Relaxed structures: BaPd2P2

Hydrostatic pressure was applied to BaPd2P2. The atoms and the lattice relaxed at each pressure.

BaPd2P2 (P4/mmm), relaxed in r2SCAN (GPAW):
{"group": "P4/mmm", "cell": {"a": 4.287, "c": 5.729}, "sites": [["Ba", "1a", 0, 0, 0], ["P", "2h", 0.5, 0.5, 0.2922], ["Pd", "2e", 0, 0.5, 0.5]]}

BaPd2P2 (P4/mmm), relaxed in LDA (SIESTA):
{"group": "P4/mmm", "cell": {"a": 4.196, "c": 5.497}, "sites": [["Ba", "1a", 0, 0, 0], ["P", "2h", 0.5, 0.5, 0.2765], ["Pd", "2e", 0, 0.5, 0.5]]}

BaPd2P2 (P4/mmm), at 0.5 GPa, relaxed in PBE (VASP):
{"group": "P4/mmm", "cell": {"a": 4.292, "c": 5.666}, "sites": [["Ba", "1a", 0, 0, 0], ["P", "2h", 0.5, 0.5, 0.288], ["Pd", "2e", 0, 0.5, 0.5]]}

BaPd2P2 (P4/mmm), at 0.5 GPa, relaxed in PBEsol (GPAW):
{"group": "P4/mmm", "cell": {"a": 4.225, "c": 5.576}, "sites": [["Ba", "1a", 0, 0, 0], ["P", "2h", 0.5, 0.5, 0.2814], ["Pd", "2e", 0, 0.5, 0.5]]}

BaPd2P2 (P4/mmm), at 0.5 GPa, relaxed in LDA (SIESTA):
{"group": "P4/mmm", "cell": {"a": 4.19, "c": 5.473}, "sites": [["Ba", "1a", 0, 0, 0], ["P", "2h", 0.5, 0.5, 0.2749], ["Pd", "2e", 0, 0.5, 0.5]]}

BaPd2P2 (P4/mmm), at 1 GPa, relaxed in PBE (VASP):
{"group": "P4/mmm", "cell": {"a": 4.284, "c": 5.644}, "sites": [["Ba", "1a", 0, 0, 0], ["P", "2h", 0.5, 0.5, 0.2867], ["Pd", "2e", 0, 0.5, 0.5]]}

BaPd2P2 (P4/mmm), at 1 GPa, relaxed in PBEsol (GPAW):
{"group": "P4/mmm", "cell": {"a": 4.218, "c": 5.554}, "sites": [["Ba", "1a", 0, 0, 0], ["P", "2h", 0.5, 0.5, 0.2801], ["Pd", "2e", 0, 0.5, 0.5]]}

BaPd2P2 (P4/mmm), at 1 GPa, relaxed in LDA (SIESTA):
{"group": "P4/mmm", "cell": {"a": 4.185, "c": 5.451}, "sites": [["Ba", "1a", 0, 0, 0], ["P", "2h", 0.5, 0.5, 0.2734], ["Pd", "2e", 0, 0.5, 0.5]]}

BaPd2P2 (P4/mmm), at 2 GPa, relaxed in PBE (VASP):
{"group": "P4/mmm", "cell": {"a": 4.268, "c": 5.601}, "sites": [["Ba", "1a", 0, 0, 0], ["P", "2h", 0.5, 0.5, 0.2842], ["Pd", "2e", 0, 0.5, 0.5]]}

BaPd2P2 (P4/mmm), at 2 GPa, relaxed in PBEsol (GPAW):
{"group": "P4/mmm", "cell": {"a": 4.205, "c": 5.51}, "sites": [["Ba", "1a", 0, 0, 0], ["P", "2h", 0.5, 0.5, 0.2773], ["Pd", "2e", 0, 0.5, 0.5]]}

BaPd2P2 (P4/mmm), at 2 GPa, relaxed in r2SCAN (GPAW):
{"group": "P4/mmm", "cell": {"a": 4.256, "c": 5.649}, "sites": [["Ba", "1a", 0, 0, 0], ["P", "2h", 0.5, 0.5, 0.2878], ["Pd", "2e", 0, 0.5, 0.5]]}

BaPd2P2 (P4/mmm), at 2 GPa, relaxed in LDA (SIESTA):
{"group": "P4/mmm", "cell": {"a": 4.174, "c": 5.397}, "sites": [["Ba", "1a", 0, 0, 0], ["P", "2h", 0.5, 0.5, 0.2696], ["Pd", "2e", 0, 0.5, 0.5]]}
